Tetragonal SrPbHf2O6 from first principles

SrPbHf2O6 was modelled from SrPbTi2O6 (I-42m; itself made from SrTiO3 by substitution) by replacing Ti by Hf.

How was it computed?
The geometry is from PBEsol (VASP, 520 eV cutoff) under symmetry constraints. Values from the machine-learned potential MACE-MPA-0 follow a separate relaxation.

Computing times, on virtual CPUs of a shared server
Method | k-points | One run
PBEsol (VASP) | 6×6×6 | 2.5 min on 1 CPU
MACE-MPA-0 | n/a | under 1 s on 1 CPU
One run is the wall time to compute the 10-atom cell from scratch, at fixed geometry with those k-points, plus any analysis of its bands, orbitals and charges, which differs between methods.

A machine-learned potential finds that this structure, once disturbed, distorts and gains at least 6 meV per atom. Spin-orbit coupling is left out of the properties listed below, though the crystal holds Pb.

Where are the atoms?
The crystal is tetragonal, I-42m (No. 121), with a = 5.723 Å, c = 8.269 Å. Its sites are O 8i (0.303, 0.303, 0.253), 4c (0, 1/2, 0); Hf 4d (0, 1/2, 1/4); Sr 2a (0, 0, 0); Pb 2b (0, 0, 1/2). Sr has 8 O at 2.59 to 2.86 Å.

What does the calculation predict?
Property | PBEsol | MACE-MPA-0
Band gap (eV) | 3.44 | n/a
Formation energy (eV/atom) | −3.082 | −3.144
Volume per atom (Å³) | 13.54 | 14.09

In PBEsol the gap is direct; the valence edge is mainly O p; the conduction edge is mainly Pb p.

What is known of its stability?
At 0 K, MACE-MPA-0 finds it unstable, with imaginary vibration at the zone centre (down to 79i cm⁻¹).